TiCu2Al (P2/m)

The starting structure is that of Al (Fm-3m), with 1/2 of the Al replaced by Cu and 1/4 of the Al replaced by Ti in one ordered arrangement.

How was it computed?
Our DFT code relaxed the cell in r2SCAN, with our DFT code's soft PAW datasets, plane waves to 500 eV, Gaussian smearing of 0.1 eV. A copy was also relaxed with PBEsol (our DFT code).

Computing times, on virtual CPUs of a shared AMD EPYC server
Method | k-points | One run
r2SCAN (our DFT code) | 8×14×8 | 48 s on 1 CPU
r2SCAN (VASP) | 8×14×8 | not given
PBEsol (our DFT code) | 8×14×8 | 42 s on 1 CPU
OFR2 (VASP) | 8×14×8 | not given
r2SCAN (our DFT code, second run) | 8×14×8 | 36 s on 1 CPU
HSE06 (our DFT code) | 7×11×7 | 68 s on 2 CPUs
One run is the wall time to compute the 4-atom cell from scratch, at fixed geometry with those k-points, plus any analysis of its bands, orbitals and charges, which differs between methods.

The plasma energy is the unscreened one, from the bands' slopes on the Fermi surface, which was sampled on a fine grid of its own, and not on the k-mesh. It is not the plasmon's energy, which is shifted by transitions between bands. Among metals that have been measured, Drude fits to optical data mostly come within 10% of such values for simple and noble metals. They are up to about 40% lower for transition metals and their compounds, and lower still for strongly correlated ones. The mean over directions is a root mean square. The product ρλ of resistivity and mean free path follows from the Fermi surface alone, which was sampled on a fine grid of its own, and not on the k-mesh. It assumes one mean free path λ for all electrons, and gives neither ρ nor λ by itself. The smaller it is, the less resistivity a thin film's or wire's surfaces add. As a guide to real films it is rough: among metals that have been measured, fits to resistivity against thickness match it for some, and are larger for most, at times tenfold. The mean over directions is a harmonic one.

Where are the atoms?
data_TiCu2Al
_symmetry_space_group_name_H-M 'P2/m'
_symmetry_Int_Tables_number 10
_cell_length_a 4.687
_cell_length_b 2.607
_cell_length_c 4.943
_cell_angle_alpha 90
_cell_angle_beta 112.63
_cell_angle_gamma 90
loop_
_atom_site_label
_atom_site_fract_x
_atom_site_fract_y
_atom_site_fract_z
Al1 0.5 0 0.5
Ti1 0.5 0.5 0
Cu1 0 0 0
Cu2 0 0.5 0.5

What does the calculation predict?
Formation energy (eV/atom): r2SCAN gives −0.040, PBEsol gives −0.044
Volume per atom (Å³): r2SCAN gives 13.94, PBEsol gives 13.71
Drude plasma energy (mean over directions), in eV: r2SCAN gives 4.61, PBEsol gives 4.61
Resistivity times mean free path, ρλ (mean over directions), in 10⁻¹⁶ Ω m²: r2SCAN gives 9.6, PBEsol gives 9.0

It has no band gap in r2SCAN. It has none in HSE06 either.

What has been measured?
A sample of this composition has been made, with a cell that fits Fm-3m (quoted by Guo et al., 2024).

What is known of its stability?
At 0 K, PBEsol finds it unstable, with imaginary vibration at the zone centre (down to 34i cm⁻¹).